Computed properties of Pd8Cd (I4/mmm)

Pd8Cd was derived from Pd8Al (I4/mmm) by replacing Al by Cd.

r2SCAN: meta-GGA DFT (VASP), gave the structure
PBEsol: plane-wave DFT (VASP), relaxed for itself
MACE-MPA-0: machine-learned potential, relaxed for itself

Computing times, on virtual CPUs of a shared Intel Xeon server
Method | k-points | One run
r2SCAN (VASP) | 9×9×9 | 4.3 min on 2 CPUs
PBEsol (VASP) | 9×9×9 | 3.2 min on 1 CPU
SCAN+rVV10 (VASP) | 9×9×9 | 5.1 min on 2 CPUs
MACE-MPA-0 | n/a | under 1 s on 1 CPU
One run is the wall time to compute the 9-atom cell from scratch, at fixed geometry with those k-points, plus any analysis of its bands, orbitals and charges, which differs between methods.

The density of states is a broadened average over interpolated bands, and can be 20% or more from the value at the Fermi level itself.

{"space_group": "I4/mmm (No. 139)", "abc_angstrom": [8.4, 8.4, 3.928], "angles": [90, 90, 90], "sites": [["Cd", "2a", 0, 0, 0], ["Pd", "8h", 0.3318, 0.3318, 0], ["Pd", "8i", 0, 0.335, 0]]}

Property | r2SCAN | PBEsol | MACE-MPA-0
Formation energy (eV/atom) | −0.134 | −0.114 | −0.116
Volume per atom (Å³) | 15.40 | 14.94 | 15.93
Bulk modulus (GPa) | n/a | n/a | 136
Density of states at E_F (states/eV per atom) | 1.28 | 1.36 | n/a

It has no band gap in r2SCAN, and the states at the Fermi level are mainly Pd d.

At 0 K, MACE-MPA-0 finds no imaginary vibration in a supercell of 72 atoms.